Relaxed structures: Li

In pure Li, every Li atom was replaced by Na, Mg, Sc or Au. Each began in the structure of Li, and the atoms and the lattice relaxed within its symmetry.

Li (Im-3m), relaxed in RPBE (Quantum ESPRESSO):
{"group": "Im-3m", "cell": {"a": 3.479}, "sites": [["Li", "2a", 0, 0, 0]]}

Li (Im-3m), relaxed in AM05 (SIESTA):
{"group": "Im-3m", "cell": {"a": 3.429}, "sites": [["Li", "2a", 0, 0, 0]]}

Sc (Im-3m), unstable to distortion according to a learned potential, relaxed in AM05 (SIESTA):
{"group": "Im-3m", "cell": {"a": 3.635}, "sites": [["Sc", "2a", 0, 0, 0]]}

Au (Im-3m), relaxed in RPBE (Quantum ESPRESSO):
{"group": "Im-3m", "cell": {"a": 3.334}, "sites": [["Au", "2a", 0, 0, 0]]}
